Computed properties of Re3Mn3In2C2 (Pmmm)

Re3Mn3In2C2 was modelled from Re3Mn3In2C2 (P4mm; itself made from Mn3SnC by substitution) by rearranging the Mn and Re atoms into a pattern of space group Pmmm.

How was it computed?
The geometry is from PBEsol (420 eV cutoff) under symmetry constraints. Values from the machine-learned potential PET-OMat-S and r2SCAN follow a separate relaxation.

Computing times, on virtual CPUs of a shared Intel Xeon (Granite Rapids) server
Method | k-points | One run
PBEsol | 8×8×4 | 2.1 min on 6 CPUs
r2SCAN | 8×8×4 | 2 min on 4 CPUs
PET-OMat-S | n/a | under 1 s on 1 CPU
One run is the wall time to compute the 10-atom cell from scratch, at fixed geometry with those k-points, plus any analysis of its bands, orbitals and charges, which differs between methods.

The formation energy's elemental references include diamond-cubic C and antiferromagnetic fcc Mn. Bulk Re3Mn3In2C2 (Pmmm order) was computed with parallel spins. At its relaxed geometry under PBEsol, the lower of two antiparallel starts ends about 65 meV per magnetic atom lower, so the moment, gap and stability given are not the ground state's.

Where are the atoms?
The crystal is orthorhombic (Pmmm). Its primitive cell in extended XYZ format, in Å:
10
Lattice="0 -2.8709 2.8709 0 2.7945 2.7945 -8.139 0 0" pbc="T T T"
C -2.101 -0.038 2.833
C -6.17 -0.038 2.833
Mn -2.101 -1.435 1.435
Mn -2.101 1.397 1.397
Mn -6.17 -1.435 1.435
Re -4.105 -0.038 2.833
Re -0.097 -0.038 2.833
Re -6.17 1.397 1.397
In -0.109 0 0
In -4.093 0 0

What is known of its stability?
At 0 K, PBEsol finds no imaginary vibration at the zone centre. In PBEsol another ordering, of space group P-4m2, lies 6 meV/atom lower.

What does the calculation predict?
Method | Formation energy (eV/atom) | Spin moment per atom (μB) | Volume per atom (Å³) | Bulk modulus (GPa)
PBEsol | 0.197 | 0.68 | 13.06 | n/a
PET-OMat-S | 0.174 | n/a | 13.58 | 152
r2SCAN | n/a | 0.94 | n/a | n/a

It has no band gap in PBEsol, and the states at the Fermi level are mainly Mn d and Re d.